Crystal record: Li3NbSeTe3 (R3m)

Li3NbSeTe3 was built from Cu3NbSeTe3 (R3m) by replacing Cu by Li.

PBEsol: plane-wave DFT (VASP), gave the structure
HSE06: hybrid DFT (VASP), relaxed for itself
MACE-MPA-0+D3(BJ): machine-learned potential, relaxed for itself
r2SCAN: meta-GGA DFT (GPAW), relaxed for itself

Computing times, on virtual CPUs of a shared Intel Xeon server
Method | k-points | One run
PBEsol (VASP) | 4×4×4 | not given
r2SCAN (GPAW) | 4×4×4 | 1.9 min on 2 CPUs
MGGAC (VASP) | 4×4×4 | not given
DD-RSH-CAM (VASP) | 2×2×2 | not given
HSE06 (VASP) | 3×3×3 | not given
MACE-MPA-0+D3(BJ) | n/a | under 1 s on 1 CPU
One run is the wall time to compute the 8-atom cell from scratch, at fixed geometry with those k-points, plus any analysis of its bands, orbitals and charges, which differs between methods. One run of DD-RSH-CAM (VASP) leaves out the run for its permittivity. Semilocal runs correct the energies, forces and stresses of HSE06 (VASP) for a coarse k-mesh, and a single run's time leaves them out.

Spin-orbit coupling is left out of the properties listed below, though the crystal holds Te. The HSE06 k-mesh is coarse, which can put its gap about 0.05 eV off.

data_Li3NbSeTe3
_symmetry_space_group_name_H-M 'R3m'
_symmetry_Int_Tables_number 160
_cell_length_a 8.822
_cell_length_b 8.822
_cell_length_c 11.768
_cell_angle_alpha 90
_cell_angle_beta 90
_cell_angle_gamma 120
loop_
_atom_site_label
_atom_site_fract_x
_atom_site_fract_y
_atom_site_fract_z
Li1 0.1641 0.3283 0.002
Se1 0 0 0.9647
Nb1 0 0 0.1683
Te1 0.1623 0.3246 0.2395

At 0 K, PBEsol finds no imaginary vibration at the zone centre.

Property | PBEsol | HSE06 | MACE-MPA-0+D3(BJ) | r2SCAN
Band gap (eV) | 1.47 | 2.32 | n/a | 1.80
Formation energy (eV/atom) | −0.693 | −0.891 | −0.676 | −0.905
Volume per atom (Å³) | 33.05 | 34.99 | 31.64 | 35.11
Mean static permittivity | 5.3 | n/a | n/a | n/a
Bulk modulus (GPa) | 8 | n/a | 15 | 9
Harmonic-mean electron mass (m_e) | 1.316 | 1.349 | n/a | 1.436
Harmonic-mean hole mass (m_e) | 0.99 | 1.07 | n/a | 1.13

In PBEsol the gap is indirect; the valence edge is mainly Te p; the conduction edge is mainly Nb d. The hybrid DD-RSH-CAM in the program VASP disagrees on the band gap, giving 2.92 eV.